Relaxed structures: ScGeBiTe4

In a sheet of ScGeBiTe4, every Te atom was replaced by S or Se. Each began in the structure of ScGeBiTe4, and the atoms and the in-plane lattice relaxed within its symmetry.

A sheet of ScGeBiS4, relaxed in r2SCAN (VASP):
7
Lattice="-3.8643 0 0 1.9322 -3.3466 0 0 0 22.281" pbc="T T F"
S 0 0 6.403
Bi 0 -2.231 7.914
S -1.932 -1.116 9.877
Ge 0 0 11.387
S 0 -2.231 12.973
Sc -1.932 -1.116 14.658
S 0 0 15.79

A sheet of ScGeBiS4, relaxed in PBEsol (GPAW):
7
Lattice="-3.8181 0 0 1.909 -3.3065 0 0 0 22.281" pbc="T T F"
S 0 0 6.423
Bi 0 -2.204 7.954
S -1.909 -1.102 9.904
Ge 0 0 11.392
S 0 -2.204 12.96
Sc -1.909 -1.102 14.616
S 0 0 15.752

A sheet of ScGeBiSe4, relaxed in r2SCAN (VASP):
7
Lattice="-4.0091 0 0 2.0045 -3.472 0 0 0 22.7745" pbc="T T F"
Se 0 0 6.411
Bi 0 -2.315 8.027
Se -2.005 -1.157 10.063
Ge 0 0 11.631
Se 0 -2.315 13.294
Sc -2.005 -1.157 15.054
Se 0 0 16.304

A sheet of ScGeBiSe4, relaxed in PBEsol (GPAW):
7
Lattice="-3.9575 0 0 1.9787 -3.4273 0 0 0 22.7745" pbc="T T F"
Se 0 0 6.433
Bi 0 -2.285 8.067
Se -1.979 -1.142 10.088
Ge 0 0 11.635
Se 0 -2.285 13.281
Sc -1.979 -1.142 15.011
Se 0 0 16.269
